Relaxed structures: YB6

One point defect at a time was put into YB6: Y vacancy; B interstitial; Y interstitial. The perfect cell has 28 atoms. Its lattice was held, and the atoms relaxed.

A neutral Y vacancy in YB6 (Pm-3m), 28-atom cell, relaxed in LDA:
{"group": "Im-3m", "cell": {"a": 8.082}, "sites": [["B", "48k", 0.1001, 0.2491, 0.2491], ["Y", "6b", 0, 0, 0.5]]}

A neutral B interstitial in YB6 (Pm-3m), 28-atom cell, relaxed in LDA:
29
Lattice="4.041 4.041 4.041 -4.041 4.041 -4.041 -4.041 -4.041 4.041" pbc="T T T"
B -3.212 2.038 -1.858
B -4.824 2.042 -1.842
B -1.781 2.288 -0.809
B -1.858 5.994 -0.746
Y -4.078 -0.05 0.111
Y 0.069 4.084 0.631
B -1.882 2.138 0.815
B -1.899 6.01 0.87
B -6.158 -0.78 1.761
B -1.983 0.831 1.917
B -3.185 2.068 1.916
B -1.969 -0.782 1.991
B -5.925 0.819 1.991
B -4.793 2.11 1.978
B -0.763 2.021 2.153
B 0.867 2.009 2.186
B -1.972 3.251 2.15
B 2.056 3.275 2.194
B -2.003 4.874 2.168
B 2.049 4.893 2.184
B -4.743 -0.527 2.539
B -2.119 1.908 3.222
B -2.114 -1.892 3.292
Y -0.229 0.063 4.136
Y -3.974 3.858 4.094
B -2.17 1.865 4.821
B -2.058 -1.916 4.912
B -0.79 2.002 5.836
B 0.826 2.078 6.002

A neutral Y interstitial in YB6 (Pm-3m), 28-atom cell, relaxed in r2SCAN:
{"group": "I4/mmm", "cell": {"a": 8.179, "c": 8.179}, "sites": [["B", "16m", 0.2301, 0.2301, 0.4002], ["B", "32o", 0.1007, 0.2544, 0.2279], ["Y", "2a", 0, 0, 0], ["Y", "4c", 0, 0.5, 0], ["Y", "4e", 0, 0, 0.353]]}

A neutral Y interstitial in YB6 (Pm-3m), 28-atom cell, relaxed in LDA:
{"group": "I4/mmm", "cell": {"a": 8.082, "c": 8.082}, "sites": [["B", "16m", 0.2285, 0.2285, 0.3999], ["B", "32o", 0.1008, 0.2542, 0.2262], ["Y", "2a", 0, 0, 0], ["Y", "4c", 0, 0.5, 0], ["Y", "4e", 0, 0, 0.3529]]}
